Sb6WO12 (R-3)

This crystal was derived from Bi6WO12 (R-3) by replacing Bi by Sb.

VASP relaxed the cell in HSE06, with PBE PAW potentials (O, Sb_GW, W_sv), a 520 eV cutoff, Gaussian smearing of 0.1 eV, 25% exact exchange screened at 0.2 1/Å, and energies, forces and stresses corrected to twice the k-points along each axis by r2SCAN's change. A copy was also relaxed with r2SCAN (VASP) and the machine-learned potential PET-OMat-S.

Computing times, on virtual CPUs of a shared Intel Xeon server
Method | k-points | One run
HSE06 (VASP) | 2×2×2 | 7.4 min on 8 CPUs
r2SCAN (VASP) | 5×5×5 | 6.5 min on 2 CPUs
LAK (VASP) | 5×5×5 | 8.4 min on 2 CPUs
TASK (VASP) | 5×5×5 | 5.1 min on 2 CPUs
PET-OMat-S | n/a | under 1 s on 1 CPU
One run is the wall time to compute the 19-atom cell from scratch, at fixed geometry with those k-points, plus any analysis of its bands, orbitals and charges, which differs between methods. Semilocal runs correct the energies, forces and stresses of HSE06 (VASP) for a coarse k-mesh, and a single run's time leaves them out.

Spin-orbit coupling is left out of the properties listed below, though the crystal holds Sb and W. The HSE06 k-mesh is coarse, which can put its gap about 0.1 eV off.

The crystal is trigonal (R-3). Its primitive cell in fractional coordinates:
a, b, c = 7.061, 7.061, 7.061 Å; α, β, γ = 102.29°, 102.29°, 102.29°
O 0.0792 0.2766 0.9999
O 0.9208 0.7234 0.0001
O 0.2766 0.9999 0.0792
O 0.7234 0.0001 0.9208
O 0.9999 0.0792 0.2766
O 0.0001 0.9208 0.7234
O 0.59 0.7998 0.4914
O 0.41 0.2002 0.5086
O 0.7998 0.4914 0.59
O 0.2002 0.5086 0.41
O 0.4914 0.59 0.7998
O 0.5086 0.41 0.2002
W 0 0 0
Sb 0.2807 0.5339 0.162
Sb 0.7193 0.4661 0.838
Sb 0.5339 0.162 0.2807
Sb 0.4661 0.838 0.7193
Sb 0.162 0.2807 0.5339
Sb 0.838 0.7193 0.4661

Sb has 3 O at 1.98 to 1.99 Å; W has 6 O at 1.91 Å.

Method | Band gap (eV) | Formation energy (eV/atom) | Volume per atom (Å³) | Bulk modulus (GPa)
HSE06 | 3.69 | −1.472 | 17.03 | n/a
r2SCAN | 2.79 | −1.627 | 16.26 | n/a
PET-OMat-S | n/a | n/a | 17.62 | 13

At 0 K, PET-OMat-S finds no imaginary vibration at the zone centre.